Relaxed structures: GaAlNAs

The amount of S in GaAlNAs was varied, by putting it in place of one As atom in cells of 36 and 16 atoms. In each cell the atoms and the lattice relaxed.

S substituting for As in GaAlNAs (P3m1), 11.1% S, relaxed in PBEsol (VASP):
{"group": "R3m", "cell": {"a": 10.579, "c": 17.845}, "sites": [["Al", "3a", 0, 0, 0.184], ["Al", "3a", 0, 0, 0.5154], ["Al", "3a", 0, 0, 0.8487], ["Al", "18c", 0.0002, 0.3344, 0.517], ["As", "3a", 0, 0, 0.0455], ["As", "3a", 0, 0, 0.3781], ["As", "18c", 0.0031, 0.3341, 0.7114], ["Ga", "9b", 0.2188, 0.1094, 0.9811], ["Ga", "9b", 0.2214, 0.4428, 0.3174], ["Ga", "9b", 0.222, 0.111, 0.3167], ["N", "9b", 0.2188, 0.1094, 0.8702], ["N", "9b", 0.2196, 0.1098, 0.5409], ["N", "9b", 0.222, 0.111, 0.2063], ["S", "3a", 0, 0, 0.7103]]}

S substituting for As in GaAlNAs (P3m1), 25% S, relaxed in PBEsol (VASP):
16
Lattice="-3.4966 -0.0003 -5.9894 3.4966 -0.0003 -5.9894 3.4966 -6.0598 -0.0003" pbc="T T T"
N 1.749 -5.065 -9.691
N 0 -2 -9.632
Al 1.756 -3.019 -9.29
Al 0 -0.002 -9.259
As 1.794 -3.021 -6.818
S 0 0 -6.783
Ga 1.724 -5.042 -5.675
Ga 5.27 -5.042 -5.675
Ga 0 -2.053 -5.713
Ga 3.497 -2.012 -5.608
N 1.747 -5.064 -3.702
N 0 -2 -3.748
Al 1.741 -3.018 -3.301
Al 0 -0.009 -3.293
As 1.702 -3.021 -0.828
As 0 -0.036 -0.828
